Mg3TiCo3Rh (I212121)

This crystal was derived from Mg3TiRh4 (P4/mmm) by replacing 75% of the Rh by Co in an ordered pattern.

Method
We optimised the atoms and lattice with plane-wave r2SCAN in VASP, keeping the symmetry. For comparison we relaxed it with PBEsol (VASP) and the machine-learned potential MACE-MPA-0.

Computing times, on virtual CPUs of a shared Intel Xeon server
Method | k-points | One run
r2SCAN (VASP) | 5×5×5 | 4 min on 8 CPUs
PBEsol (VASP) | 5×5×5 | 2 min on 4 CPUs
MVS (VASP) | 5×5×5 | 5.7 min on 4 CPUs
MACE-MPA-0 | n/a | under 1 s on 1 CPU
One run is the wall time to compute the 16-atom cell from scratch, at fixed geometry with those k-points, plus any analysis of its bands, orbitals and charges, which differs between methods.

The properties listed below are for a state with no moment on Co. The density of states is a broadened average over interpolated bands, and can be 20% or more from the value at the Fermi level itself.

Structure
The crystal is orthorhombic (I212121). Its primitive cell in extended XYZ format, in Å:
16
Lattice="0 -4.2266 4.2266 0 -4.2239 -4.2239 6.0264 4.2253 -0.0014" pbc="T T T"
Mg 0 -4.203 4.203
Mg 0 -4.249 0.025
Mg 3.013 0.01 0.01
Mg 3.013 -4.236 -0.009
Mg 0 -6.31 2.086
Mg 0 -2.142 2.142
Ti 3.013 -2.148 -2.148
Ti 3.013 -2.077 2.149
Co 1.565 -4.225 -2.111
Co 1.577 -4.226 2.114
Co 4.435 -0.001 2.113
Co 1.592 -6.338 0.002
Co 4.462 2.113 -0.001
Co 4.449 -2.113 0.001
Rh 4.491 0.001 -2.113
Rh 1.536 -2.113 0.001

Properties
Property | r2SCAN | PBEsol | MACE-MPA-0
Formation energy (eV/atom) | −0.091 | −0.136 | −0.169
Volume per atom (Å³) | 13.45 | 13.34 | 14.03
Bulk modulus (GPa) | n/a | n/a | 116
Density of states within 0.4 eV of E_F (states/eV per atom) | 0.70 | 0.99 | n/a

It has no band gap in r2SCAN, and the states at the Fermi level are mainly Co d.

Stability
At 0 K, MACE-MPA-0 finds no imaginary vibration in a supercell of 64 atoms. Its r2SCAN energy of mixing from Mg3TiRh4 and Mg3TiCo4 in the P4/mmm structure is +5 meV/atom.